Crystal record: Mg2MnOsO6 (P21/c)

The starting structure is that of Ca2FeOsO6 (P21/c), with Fe replaced by Mn, and Ca replaced by Mg.

Method
VASP relaxed the atoms and the lattice in PBE+U, with PBE PAW potentials (O, Mg, Mn_pv, Os), a 520 eV cutoff, Gaussian smearing of 0.05 eV, U = 3.9 eV on Mn d and 5×4×3 k-points along the computed cell's own vectors. r2SCAN was run once at that geometry, with no U, from the same starting spins. The spins are collinear and spin–orbit coupling is left out, so no moment has an orbital part. An atom's moment is the part within a sphere round it, so the atoms' moments needn't add up to the cell's. In a test, such moments on V to Ni lay typically 0.2 to 0.4 μB from measured ordered moments. In a test, a search of spin orders like the one below ended with antiparallel spins for three in four known antiferromagnets, and with parallel ones for seven in eight ferromagnets.

Computing times, on virtual CPUs of a shared Intel Xeon server
Method | k-points | Work | Runs | Total CPU time
PBE+U (VASP) | 5×4×3 | 1 cell of 20 atoms, relaxed | 12 | 2.9 h
r2SCAN (VASP) | 5×4×3 | 1 cell of 20 atoms, fixed geometry | 1 | 46 min
A total includes any relaxation, mostly from another method's geometry, and further runs for band edges, spin states, other properties or references, whose cells and meshes can differ.

The PBE+U formation energy is against the pure elements, each relaxed by the same method but with no U on Mn. It includes the fitted corrections of Wang et al. (2021) that the Materials Project uses: −0.687 eV for each O and −1.668 eV for each Mn. In a test on known compounds, such values lay typically 0.05 eV per atom from measured enthalpies, and over 0.18 in one case of ten. It doesn't show whether the crystal is stable against other compounds.

Structure
The crystal is monoclinic (P21/c). Its 20-atom cell in extended XYZ format, in Å:
20
Lattice="5.0707 0 0.0558 0 5.2658 0 -4.9868 0 7.8529" pbc="T T T"
O -1.573 3.632 3.458
O -4.067 4.267 7.384
O 1.657 1.634 4.451
O 4.151 0.999 0.524
O 3.492 3.677 0.762
O 0.998 4.222 4.688
O -3.408 1.589 7.147
O -0.914 1.044 3.22
O 0.741 3.07 2.162
O -1.752 4.829 6.088
O -0.657 2.196 5.747
O 1.836 0.437 1.821
Mg 2.653 2.34 2.124
Mg 0.16 0.293 6.05
Mg -2.57 2.926 5.785
Mg -0.076 4.973 1.858
Mn -2.493 0 3.926
Mn 0 2.633 0
Os 0.042 2.633 3.954
Os 2.535 0 0.028

Spin moments in μB, in the same order of atoms:
PBE+U: 0.07 −0.07 0.07 −0.07 −0.03 0.03 −0.03 0.03 0.09 −0.09 0.09 −0.09 0.00 0.00 0.00 0.00 4.02 −4.02 1.82 −1.81
r2SCAN: 0.10 −0.10 0.10 −0.10 −0.06 0.06 −0.06 0.06 0.09 −0.09 0.09 −0.09 0.00 0.00 0.00 0.00 3.81 −3.81 2.04 −2.04

Results
Net spin moment of the 20-atom cell: PBE+U gives 0.00 μB, r2SCAN gives 0.00 μB
Formation energy: PBE+U gives −2.191 eV/atom
Volume: PBE+U gives 10.56 Å³ per atom

In PBE+U the state given has antiparallel spins that cancel, and a gap at the computed k-points. Its spins started with sizes of 5 μB on Mn and 1 μB on Os. The crystal was first relaxed from a start with parallel spins, and two other patterns of signs were then tried at that geometry. The lower lay 96 meV per atom of Mn or Os below the first state, so it was relaxed in its turn and is the one given. The first had parallel spins, with a net moment of 10.31 μB for this cell. An order that wasn't tried may lie lower. The relaxation kept the symmetry of the atoms and their starting spins. Any distortions of under 0.02 Å were then averaged out.